Trigonal Bi2PS from first principles

Bi2PS was modelled from Bi2AsS (R-3m) by replacing As by P.

r2SCAN: meta-GGA DFT (VASP), gave the structure
PBEsol: plane-wave DFT (GPAW), relaxed for itself
RPA@r2SCAN: random-phase approximation (VASP), at the r2SCAN geometry
N12: plane-wave DFT (VASP), relaxed for itself

Computing times, on virtual CPUs of a shared Intel Xeon server
Method | k-points | One run
r2SCAN (VASP) | 10×10×10 | not given
PBEsol (GPAW) | 10×10×10 | 4.3 min on 2 CPUs
N12 (VASP) | 10×10×10 | not given
SCAN (VASP) | 10×10×10 | not given
RPA@r2SCAN (VASP) | n/a | not given
One run is the wall time to compute the 4-atom cell from scratch, at fixed geometry with those k-points, plus any analysis of its bands, orbitals and charges, which differs between methods. The RPA's time for a cell covers about twenty starts of its program, on the primitive cell and several k-meshes, which count as one run.

A machine-learned potential finds that this structure, once disturbed, distorts and gains at least 5 meV per atom. In a related crystal, the density of states at E_F still moved on a denser k-mesh. The formation energy's elemental references include orthorhombic P and the S8 molecule. The RPA's numerical error is about 5 meV per atom in a crystal with a clear gap and 15 in one without, or at times three times that, so it doesn't resolve smaller differences. The Fermi velocity is from interpolated bands, which at times puts it 10 to 20% too low. N12 is a nonseparable gradient functional of the Minnesota family, fitted to molecules and solids. The density of states is a broadened average over interpolated bands, and can be 20% or more from the value at the Fermi level itself.

{"space_group": "R-3m (No. 166, hexagonal axes)", "abc_angstrom": [3.963, 3.963, 22.07], "angles": [90, 90, 120], "sites": [["S", "3b", 0, 0, 0.5], ["P", "3a", 0, 0, 0], ["Bi", "6c", 0, 0, 0.2535]]}

Property | r2SCAN | PBEsol | RPA@r2SCAN | N12
Formation energy (eV/atom) | 0.000 | −0.073 | −0.046 | 0.005
Volume per atom (Å³) | 25.01 | 24.22 | n/a | 23.95
Density of states at E_F (states/eV per atom) | 0.44 | 0.41 | n/a | 0.36
Mean Fermi velocity (10⁵ m/s) | 8.7 | 8.9 | n/a | 8.8

It has no band gap in r2SCAN, and the states at the Fermi level are mainly Bi p. The machine-learned potential SevenNet-l3i5 has no result, as it relaxes the parent to another structure.